WTiP2I2 (P-6m2)

This crystal was built from WMoP2Cl2 (P-6m2; itself made from MoS2 by substitution) by replacing Cl by I, then replacing Mo by Ti.

We optimised the atoms and lattice with plane-wave rev-vdW-DF2 in VASP, keeping the symmetry.

Computing times, on virtual CPUs of a shared server
Method | k-points | One run
rev-vdW-DF2 (VASP) | 13×13×3 | not given
MS2 (GPAW) | 13×13×3 | 2 min on 8 CPUs
One run is the wall time to compute the 6-atom cell from scratch, at fixed geometry with those k-points, plus any analysis of its bands, orbitals and charges, which differs between methods.

A machine-learned potential finds that this structure, once disturbed, distorts and gains at least 318 meV per atom. The density of states is a broadened average over interpolated bands, and can be 20% or more from the value at the Fermi level itself. The formation energy's elemental references include the I2 molecule and orthorhombic P.

Formation energy (eV/atom): rev-vdW-DF2 gives 0.066
Volume per atom (Å³): rev-vdW-DF2 gives 24.34
Density of states at E_F (states/eV per atom): rev-vdW-DF2 gives 1.38

It has no band gap in rev-vdW-DF2.

In rev-vdW-DF2 it is unstable against its elements.

The crystal is hexagonal (P-6m2). Its primitive cell in extended XYZ format, in Å:
6
Lattice="3.6922 0 0 -1.8461 3.1976 0 0 0 12.3722" pbc="T T T"
P 1.846 1.066 5.023
P 1.846 1.066 7.35
I 0 2.132 1.862
I 0 2.132 10.51
Ti 0 2.132 6.186
W 1.846 1.066 0